Crystal record: LaHg2Zn (Fm-3m)

LaHg2Zn was modelled from LaHg2Tl (R-3m) by replacing Tl by Zn.

We optimised the atoms and lattice with plane-wave PBEsol in VASP, keeping the symmetry. For comparison we relaxed it with the machine-learned potential PET-MAD-S 1.6, r2SCAN (VASP) and BLYP (Quantum ESPRESSO).

Computing times, on virtual CPUs of a shared Intel Xeon server
Method | k-points | One run
PBEsol (VASP) | 8×8×8 | not given
BLYP (Quantum ESPRESSO) | 8×8×8 | 2.7 min on 2 CPUs
r2SCAN (VASP) | 8×8×8 | not given
PET-MAD-S 1.6 | n/a | under 1 s on 1 CPU
One run is the wall time to compute the 4-atom cell from scratch, at fixed geometry with those k-points, plus any analysis of its bands, orbitals and charges, which differs between methods.

The density of states is a broadened average over interpolated bands, and can be 20% or more from the value at the Fermi level itself.

The crystal is cubic, Fm-3m (No. 225), with a = 7.183 Å. Its sites are La 4b (0, 0, 1/2); Hg 8c (1/4, 1/4, 1/4); Zn 4a (0, 0, 0).

At 0 K, PBEsol finds no imaginary vibration at the zone centre, though PET-MAD-S 1.6 finds a vibration that is very soft or unstable.

Formation energy (eV/atom): PBEsol gives −0.418, PET-MAD-S 1.6 gives −0.386
Volume per atom (Å³): PBEsol gives 23.16, PET-MAD-S 1.6 gives 23.47, r2SCAN gives 24.07, BLYP gives 26.92
Bulk modulus (GPa): PBEsol gives 69, PET-MAD-S 1.6 gives 68
Density of states at E_F (states/eV per atom): PBEsol gives 0.37, r2SCAN gives 0.36, BLYP gives 0.55
Shear modulus (GPa): PBEsol gives 9, PET-MAD-S 1.6 gives 5
Debye temperature from elasticity (K): PBEsol gives 108, PET-MAD-S 1.6 gives 78
Highest phonon at Γ (cm⁻¹): PBEsol gives 126, PET-MAD-S 1.6 gives 124

It has no band gap in PBEsol. With 11×11×11 k-points in place of 8×8×8, PBEsol gives a density of states at E_F of 0.42 states/eV per atom.